Relaxed structures: Fe2S3

Films of Fe2S3 with (0001) faces were cut to different thicknesses. Each has the bulk's composition, and bare surfaces. The in-plane lattice was held at the bulk's, and all atoms relaxed.

Fe2S3 (R-3c), relaxed in PBEsol (GPAW):
{"group": "R-3c", "cell": {"a": 5.779, "c": 13.753}, "sites": [["Fe", "12c", 0, 0, 0.1575], ["S", "18e", 0, 0.3192, 0.25]]}

The (0001) surface of Fe2S3 (R-3c), 4.6 Å film, relaxed in PBEsol (GPAW) (doubtful):
10
Lattice="5.7795 0 0 -2.8897 5.0052 0 0 0 17.3212" pbc="T T F"
S -0.787 1.669 7.323
S 1.838 3.489 7.323
S -1.051 4.853 7.323
Fe 2.89 1.668 7.707
Fe 0 0 8.659
Fe 0 3.337 8.662
Fe 2.89 1.668 9.614
S 0.787 1.668 9.998
S -1.839 3.489 9.998
S 1.052 4.853 9.998

The (0001) surface of Fe2S3 (R-3c), 4.6 Å film, relaxed in PBE (CP2K) (doubtful):
10
Lattice="5.8284 0 0 -2.9142 5.0476 0 0 0 17.3212" pbc="T T F"
S -0.802 1.683 7.299
S 1.858 3.512 7.299
S -1.056 4.901 7.299
Fe 2.914 1.683 7.691
Fe 0 0 8.659
Fe 0 3.365 8.662
Fe 2.914 1.683 9.63
S 0.802 1.682 10.022
S -1.858 3.512 10.022
S 1.056 4.901 10.022

The (0001) surface of Fe2S3 (R-3c), 6.9 Å film, relaxed in PBEsol (GPAW) (doubtful):
15
Lattice="5.7795 0 0 -2.8897 5.0052 0 0 0 19.6063" pbc="T T F"
Fe 2.89 1.668 6.78
S -0.937 1.704 7.421
S 1.882 3.342 7.421
S -0.945 4.964 7.421
Fe 0 0 8.586
Fe 0 3.337 8.763
S 3.895 0 9.803
S 0.942 1.632 9.803
S -1.948 3.373 9.803
Fe 2.89 1.668 10.843
Fe 0 0 11.02
S 1.944 0.041 12.185
S 4.772 1.663 12.185
S 1.953 3.301 12.185
Fe 0 3.337 12.826

The (0001) surface of Fe2S3 (R-3c), 6.9 Å film, relaxed in PBE (CP2K) (doubtful):
15
Lattice="5.8284 0 0 -2.9142 5.0476 0 0 0 19.6063" pbc="T T F"
Fe 2.914 1.683 6.737
S -0.937 1.716 7.361
S 1.897 3.378 7.361
S -0.959 5.001 7.361
Fe 0 0 8.571
Fe 0 3.365 8.739
S 3.934 0 9.803
S 0.947 1.641 9.803
S -1.967 3.407 9.803
Fe 2.914 1.683 10.867
Fe 0 0 11.035
S 1.955 0.046 12.245
S 4.811 1.67 12.245
S 1.977 3.332 12.245
Fe 0 3.365 12.87

The (0001) surface of Fe2S3 (R-3c), 9.1 Å film, relaxed in PBEsol (GPAW) (doubtful):
20
Lattice="5.7795 0 0 -2.8897 5.0052 0 0 0 21.8913" pbc="T T F"
Fe 2.89 1.668 6.767
S -0.934 1.704 7.402
S 1.881 3.344 7.402
S -0.947 4.962 7.402
Fe 0 0 8.606
Fe 0 3.337 8.741
S 0.923 1.622 9.779
S -1.947 3.395 9.779
S 1.024 4.994 9.779
Fe 2.89 1.668 10.774
Fe 0 0 11.117
S 1.966 0.047 12.112
S 4.756 1.68 12.112
S 1.947 3.279 12.112
Fe 0 3.337 13.15
Fe 2.89 1.668 13.285
S 0.947 1.712 14.489
S -1.881 3.329 14.489
S 0.934 4.97 14.489
Fe 0 0 15.125

The (0001) surface of Fe2S3 (R-3c), 9.1 Å film, relaxed in PBE (CP2K) (doubtful):
20
Lattice="5.8284 0 0 -2.9142 5.0476 0 0 0 21.8913" pbc="T T F"
Fe 2.914 1.683 6.696
S -0.936 1.716 7.318
S 1.896 3.379 7.318
S -0.96 5 7.318
Fe 0 0 8.57
Fe 0 3.365 8.688
S 0.928 1.631 9.753
S -1.966 3.428 9.753
S 1.037 5.036 9.753
Fe 2.914 1.683 10.783
Fe 0 0 11.109
S 1.986 0.051 12.138
S 4.791 1.694 12.138
S 1.966 3.302 12.138
Fe 0 3.365 13.203
Fe 2.914 1.683 13.321
S 0.96 1.73 14.574
S -1.896 3.351 14.574
S 0.936 5.014 14.574
Fe 0 0 15.196
